Relaxed structures from a DFT study of Al on Pb's site in PbZrO3 (Pbam)

They can include metastable forms and reference structures, such as a clean host or a free molecule. Learned potentials proposed many of the starting structures, and made any amorphous part.

A periodic cell (1 Al, 48 O, 15 Pb and 16 Zr atoms, net moment 1 μB), relaxed in DD-RSH-CAM:
80
Lattice="-5.9157 0 8.2202 5.9157 0 8.2202 0 11.8259 0" pbc="T T T"
O -0.011 2.983 1.582
O -0.249 9.11 1.994
Zr -1.357 7.326 2.059
Zr 1.383 4.301 2.151
O 0.104 5.939 2.328
O 0.274 0.426 2.655
Al 0.399 1.49 4.107
O -1.369 1.871 4.108
O 1.129 3.133 4.107
Pb -1.888 4.422 4.103
Pb 1.835 7.296 4.101
O -1.669 7.712 4.107
O 1.328 10.031 4.107
Pb -1.088 10.157 4.109
O 0.273 0.425 5.559
O 0.104 5.937 5.886
O 3.01 5.881 5.938
O -2.861 5.854 5.977
Zr 4.368 1.437 6.138
Zr 1.383 4.3 6.06
Zr 1.598 10.418 6.108
O -2.839 11.747 6.113
O 3.124 11.702 6.055
Zr -1.58 1.488 6.243
Zr -1.354 7.324 6.156
O -0.25 9.11 6.219
Zr -4.34 10.403 6.199
O -3.192 8.695 6.311
O -2.848 3.016 6.399
O 3.091 3.02 6.352
O 2.759 8.775 6.365
O -0.012 2.982 6.63
O -1.174 1.11 8.238
O 4.742 1.108 8.197
Pb -4.795 1.695 8.184
Pb 4.049 4.377 8.164
O 1.709 4.592 8.159
O -1.692 7.272 8.197
O 4.225 7.273 8.237
Pb -4.05 7.489 8.221
Pb 1.867 7.496 8.216
Pb 4.738 10.208 8.167
O 1.159 10.561 8.173
Pb 1.123 1.698 8.25
Pb -1.864 4.372 8.267
O -4.205 4.599 8.275
Pb -1.177 10.211 8.27
O -4.757 10.561 8.26
O 0.146 2.871 10.047
O 3.069 3.017 10.037
O -2.825 3.022 10.081
O 2.729 8.702 10.116
O -3.158 8.773 10.073
O -0.204 9.049 10.144
Zr 4.336 1.489 10.192
Zr 1.404 4.5 10.25
Zr 1.577 10.402 10.236
Zr -1.548 1.436 10.297
O 0.049 5.979 10.306
Zr -1.401 7.373 10.287
Zr -4.319 10.417 10.326
O 3.074 11.75 10.322
O -2.792 11.702 10.378
O -2.911 5.885 10.501
O 3.054 5.855 10.454
O 0.107 0.053 10.63
Pb 1.1 1.522 12.324
O -1.262 1.765 12.327
O 1.664 4.206 12.327
Pb -1.849 4.482 12.327
O -1.622 7.62 12.327
Pb 1.863 7.619 12.339
O 1.407 10.03 12.327
Pb -1.041 10.328 12.329
O 0.109 0.053 14.025
O 0.056 5.984 14.347
Zr 1.404 4.498 14.403
Zr -1.402 7.373 14.367
O -0.205 9.05 14.506
O 0.144 2.873 14.611

A periodic cell (1 Al, 48 O, 15 Pb and 16 Zr atoms, charge -1), relaxed in DD-RSH-CAM:
80
Lattice="-5.9157 0 8.2202 5.9157 0 8.2202 0 11.8259 0" pbc="T T T"
O -0.037 3.006 1.805
Zr -1.49 1.45 2.133
Zr 1.359 4.353 2.053
Zr -1.378 7.332 2.069
O 0.08 5.979 2.188
O -0.182 9.026 2.217
O 0.149 0.182 2.617
Al 1.191 0.562 4.129
O -1.659 1.859 4.127
Pb -1.878 4.259 4.125
O 1.62 4.429 4.128
Pb 1.738 7.046 4.141
O -1.711 7.668 4.128
Pb -1.251 10.097 4.131
O 1.611 10.525 4.126
O 0.146 0.179 5.637
O 3.009 5.942 5.838
O -2.937 5.929 5.91
O -0.185 9.029 6.037
Zr 4.186 1.413 6.088
Zr -1.493 1.451 6.122
O 0.089 5.987 6.064
Zr 1.361 4.35 6.202
Zr -1.382 7.33 6.185
Zr 1.493 10.258 6.234
Zr -4.362 10.376 6.184
O -2.903 11.783 6.165
O -3.176 8.736 6.339
O -0.039 3.007 6.446
O -2.848 3.055 6.41
O 3.097 3.105 6.374
O 2.757 8.726 6.439
O 3.142 11.558 6.366
Pb -4.883 1.471 7.931
Pb 4.543 10.406 7.963
O 4.647 1.273 8.216
Pb -1.796 4.175 8.197
O -4.17 4.722 8.248
O 1.746 4.727 8.227
O -1.714 7.216 8.223
Pb -4.053 7.397 8.172
O -4.783 10.515 8.242
O 1.139 10.513 8.232
O -1.266 1.276 8.259
Pb 4.128 4.172 8.274
O 4.196 7.218 8.253
Pb 1.859 7.39 8.298
Pb 1.032 1.466 8.544
Pb -1.376 10.393 8.518
O -3.152 8.733 10.025
O 0.098 2.925 10.116
O -2.814 3.108 10.107
O 3.073 3.062 10.066
O 2.737 8.732 10.149
O -2.778 11.562 10.105
O -0.29 9.115 10.234
Zr -4.423 10.26 10.24
Zr 1.395 4.459 10.28
Zr -1.42 7.337 10.298
Zr 1.554 10.376 10.292
O 3.012 11.785 10.309
O 0.086 0.162 10.384
Zr -1.728 1.412 10.384
O 0.062 5.992 10.406
O -2.906 5.94 10.636
O 2.973 5.935 10.572
Pb 1.094 1.447 12.347
O -1.166 1.71 12.347
O 1.669 4.174 12.347
Pb -1.929 4.383 12.34
Pb 1.885 7.319 12.333
O -1.601 7.758 12.348
Pb -1.179 10.077 12.348
O 1.307 10.225 12.349
O 0.087 0.164 14.31
O 0.06 5.991 14.294
Zr 1.394 4.462 14.413
Zr -1.418 7.339 14.398
O -0.293 9.117 14.462
O 0.094 2.927 14.582

A periodic cell (1 Al, 48 O, 15 Pb and 16 Zr atoms, net moment 1 μB), relaxed in DD-RSH-CAM:
80
Lattice="-5.9157 0 8.2202 5.9157 0 8.2202 0 11.8259 0" pbc="T T T"
O -0.018 2.994 1.578
O -0.268 9.112 1.998
Zr 1.395 4.323 2.139
Zr -1.361 7.32 2.061
O 0.097 5.941 2.292
O 0.289 0.427 2.657
Al 0.409 1.505 4.106
O -1.363 1.873 4.108
O 1.117 3.157 4.105
Pb -1.876 4.431 4.101
Pb 1.851 7.466 4.109
O -1.668 7.698 4.107
O 1.325 10.009 4.106
Pb -1.12 10.136 4.109
O 0.291 0.424 5.553
O 0.1 5.939 5.92
O 3.033 5.873 5.947
O -2.847 5.848 5.98
Zr 4.376 1.427 6.147
Zr 1.397 4.319 6.075
Zr 1.582 10.431 6.115
O -2.825 11.732 6.103
O 3.132 11.685 6.065
Zr -1.575 1.478 6.235
Zr -1.354 7.315 6.155
O -0.27 9.109 6.214
Zr -4.344 10.409 6.2
O -3.213 8.682 6.285
O 2.724 8.751 6.306
O -2.848 3.006 6.414
O 3.096 3.006 6.381
O -0.017 2.99 6.63
O -1.179 1.115 8.227
O 4.735 1.111 8.208
Pb -4.788 1.721 8.198
Pb 1.129 1.721 8.242
Pb -1.845 4.333 8.242
Pb 4.07 4.335 8.203
O 1.714 4.6 8.163
O -1.686 7.331 8.2
O 4.237 7.337 8.23
Pb -4.049 7.484 8.23
Pb 1.867 7.502 8.216
Pb 4.731 10.16 8.156
O 1.166 10.525 8.173
O -4.201 4.614 8.269
Pb -1.179 10.167 8.285
O -4.75 10.522 8.257
O 0.132 2.896 10.033
O -2.822 3.008 10.047
O 3.072 3.006 10.021
O -3.19 8.75 10.128
O 2.717 8.693 10.129
Zr 4.34 1.473 10.199
Zr 1.408 4.5 10.25
O -0.219 9.058 10.16
Zr 1.57 10.401 10.239
Zr -1.543 1.423 10.288
O 0.084 6.007 10.293
Zr -1.399 7.347 10.282
Zr -4.333 10.426 10.318
O 3.086 11.734 10.332
O 3.072 5.843 10.437
O -2.791 11.688 10.361
O -2.889 5.876 10.483
O 0.127 0.075 10.607
Pb 1.09 1.497 12.318
O -1.271 1.776 12.327
O 1.685 4.214 12.325
Pb -1.872 4.44 12.326
O -1.633 7.669 12.327
O 1.383 10.036 12.327
Pb -1.073 10.24 12.347
Pb 1.847 7.634 12.363
O 0.127 0.071 14.039
Zr 1.41 4.496 14.402
O 0.096 6.018 14.355
Zr -1.402 7.342 14.373
O -0.227 9.065 14.476
O 0.13 2.899 14.627

A periodic cell (48 O, 16 Pb and 16 Zr atoms), relaxed in DD-RSH-CAM:
80
Lattice="-5.9157 0 8.2202 5.9157 0 8.2202 0 11.8259 0" pbc="T T T"
O 0.13 2.876 1.892
O -0.24 9.028 1.91
Zr 1.382 4.415 2.044
Zr -1.396 7.331 2.057
O 0.034 5.938 2.162
O 0.002 0.045 2.343
Pb 1.034 1.419 4.109
O -1.354 1.784 4.11
O 1.639 4.197 4.11
Pb -1.875 4.303 4.106
Pb 1.83 7.269 4.118
O -1.625 7.726 4.11
O 1.269 10.079 4.109
Pb -1.111 10.177 4.114
O -2.957 5.947 5.82
O 2.971 5.94 5.801
O 0.003 0.045 5.875
O -2.973 0.003 6.114
O 0.039 5.942 6.057
O 2.945 11.799 6.051
Zr -1.551 1.429 6.16
Zr 4.311 1.415 6.15
Zr 1.383 4.413 6.176
Zr -1.397 7.33 6.162
Zr -4.373 10.38 6.158
Zr 1.525 10.357 6.158
O 0.129 2.876 6.329
O -2.783 3.095 6.326
O 3.143 3.103 6.312
O -0.241 9.03 6.306
O 2.753 8.748 6.367
O -3.164 8.759 6.357
Pb -4.842 1.503 8.038
O -1.265 1.374 8.225
O 4.651 1.373 8.216
Pb -1.817 4.195 8.21
Pb 4.1 4.196 8.227
O -4.132 4.658 8.221
O 1.784 4.661 8.219
O -1.744 7.225 8.222
O 4.169 7.225 8.219
Pb -4.077 7.54 8.217
Pb 1.838 7.537 8.223
Pb -1.17 10.178 8.232
Pb 4.748 10.182 8.21
O -4.746 10.495 8.225
O 1.171 10.492 8.214
Pb 1.072 1.5 8.403
O 0.168 2.879 10.114
O -2.77 3.106 10.131
O 3.135 3.099 10.115
O -3.158 8.752 10.067
O 2.751 8.758 10.086
O -0.253 9.054 10.16
O 2.942 0.005 10.324
Zr -1.605 1.415 10.29
Zr 4.365 1.429 10.28
Zr 1.408 4.473 10.267
Zr -1.417 7.329 10.277
Zr -4.391 10.357 10.282
Zr 1.542 10.38 10.283
O 0.063 0.124 10.381
O 0.032 5.954 10.402
O -2.973 11.801 10.389
O -2.945 5.941 10.639
O 2.957 5.949 10.623
Pb 1.044 1.524 12.331
O -1.301 1.714 12.33
O 1.654 4.154 12.33
Pb -1.908 4.369 12.326
Pb 1.881 7.326 12.327
O -1.626 7.76 12.331
Pb -1.135 10.104 12.331
O 1.248 10.186 12.33
O 0.063 0.124 14.277
O 0.032 5.954 14.262
Zr 1.408 4.474 14.392
Zr -1.415 7.329 14.385
O 0.167 2.879 14.547
O -0.254 9.055 14.5
